Relaxed structures: CsGaTe2

Shear strain was applied to CsGaTe2 between [100] and [001]. The strain is the decrease of the right angle between them, in hundredths of a radian. Indices refer to the conventional cell of the ordered crystal (Ama2). Only the atoms relaxed in the strained cells.

CsGaTe2 (Ama2), relaxed in PBEsol (VASP):
{"group": "Ama2", "cell": {"a": 6.767, "b": 13.598, "c": 7.759}, "sites": [["Cs", "4b", 0.25, 0.311, 0.4838], ["Ga", "4a", 0, 0, 0.6351], ["Te", "4b", 0.25, 0.0996, 0.8291], ["Te", "4b", 0.25, 0.3866, 0.9693]]}

CsGaTe2 (Ama2), relaxed in r2SCAN (VASP):
{"group": "Ama2", "cell": {"a": 6.828, "b": 13.985, "c": 7.802}, "sites": [["Cs", "4b", 0.25, 0.3045, 0.4818], ["Ga", "4a", 0, 0, 0.6368], ["Te", "4b", 0.25, 0.0953, 0.8308], ["Te", "4b", 0.25, 0.392, 0.9678]]}

CsGaTe2 (Ama2), +0.75% shear strain between [100] and [001], relaxed in HSE06 (VASP):
{"group": "Cc", "cell": {"a": 8.039, "b": 14.056, "c": 6.848, "beta": 90.43}, "sites": [["Cs", "4a", 0.4969, 0.3205, 0.7525], ["Ga", "4a", 0.1318, 0.4998, 0.9991], ["Te", "4a", 0.3152, 0.402, 0.251], ["Te", "4a", 0.4733, 0.1087, 0.2474]]}

CsGaTe2 (Ama2), +0.75% shear strain between [100] and [001], relaxed in PBEsol (VASP):
{"group": "Cc", "cell": {"a": 7.767, "b": 13.606, "c": 6.765, "beta": 90.43}, "sites": [["Cs", "4a", 0.4842, 0.3114, 0.7526], ["Ga", "4a", 0.135, 0.4997, 0.9991], ["Te", "4a", 0.3286, 0.4003, 0.2512], ["Te", "4a", 0.4695, 0.1134, 0.2472]]}

CsGaTe2 (Ama2), +0.75% shear strain between [100] and [001], relaxed in r2SCAN (VASP):
{"group": "Cc", "cell": {"a": 7.796, "b": 13.99, "c": 6.829, "beta": 90.43}, "sites": [["Cs", "4a", 0.4814, 0.3041, 0.7526], ["Ga", "4a", 0.137, 0.4999, 0.999], ["Te", "4a", 0.3312, 0.4048, 0.251], ["Te", "4a", 0.4676, 0.1078, 0.2474]]}

CsGaTe2 (Ama2), +1.5% shear strain between [100] and [001], relaxed in HSE06 (VASP):
{"group": "Cc", "cell": {"a": 8.04, "b": 14.056, "c": 6.848, "beta": 90.86}, "sites": [["Cs", "4a", 0.497, 0.3206, 0.7553], ["Ga", "4a", 0.1318, 0.4996, 0.9981], ["Te", "4a", 0.3151, 0.402, 0.252], ["Te", "4a", 0.4733, 0.1087, 0.2446]]}

CsGaTe2 (Ama2), +1.5% shear strain between [100] and [001], relaxed in PBEsol (VASP):
{"group": "Cc", "cell": {"a": 7.767, "b": 13.606, "c": 6.765, "beta": 90.86}, "sites": [["Cs", "4a", 0.4841, 0.3113, 0.7552], ["Ga", "4a", 0.135, 0.4995, 0.9981], ["Te", "4a", 0.3287, 0.4003, 0.2524], ["Te", "4a", 0.4694, 0.1133, 0.2443]]}

CsGaTe2 (Ama2), +1.5% shear strain between [100] and [001], relaxed in r2SCAN (VASP):
{"group": "Cc", "cell": {"a": 7.796, "b": 13.99, "c": 6.829, "beta": 90.86}, "sites": [["Cs", "4a", 0.4813, 0.304, 0.7551], ["Ga", "4a", 0.1371, 0.4996, 0.9981], ["Te", "4a", 0.3312, 0.4048, 0.2521], ["Te", "4a", 0.4676, 0.1077, 0.2447]]}

CsGaTe2 (Ama2), +2.25% shear strain between [100] and [001], relaxed in HSE06 (VASP):
{"group": "Cc", "cell": {"a": 8.04, "b": 14.056, "c": 6.848, "beta": 91.29}, "sites": [["Cs", "4a", 0.4972, 0.3208, 0.7583], ["Ga", "4a", 0.1318, 0.4995, 0.997], ["Te", "4a", 0.315, 0.402, 0.2528], ["Te", "4a", 0.4732, 0.1087, 0.2419]]}

CsGaTe2 (Ama2), +2.25% shear strain between [100] and [001], relaxed in PBEsol (VASP):
{"group": "Cc", "cell": {"a": 7.768, "b": 13.606, "c": 6.765, "beta": 91.29}, "sites": [["Cs", "4a", 0.4842, 0.3112, 0.7576], ["Ga", "4a", 0.135, 0.4993, 0.9973], ["Te", "4a", 0.3287, 0.4003, 0.2535], ["Te", "4a", 0.4694, 0.1133, 0.2416]]}

CsGaTe2 (Ama2), +2.25% shear strain between [100] and [001], relaxed in r2SCAN (VASP):
{"group": "Cc", "cell": {"a": 7.796, "b": 13.99, "c": 6.829, "beta": 91.29}, "sites": [["Cs", "4a", 0.4814, 0.3043, 0.7571], ["Ga", "4a", 0.1371, 0.4995, 0.9973], ["Te", "4a", 0.3311, 0.4048, 0.2532], ["Te", "4a", 0.4676, 0.1077, 0.2423]]}
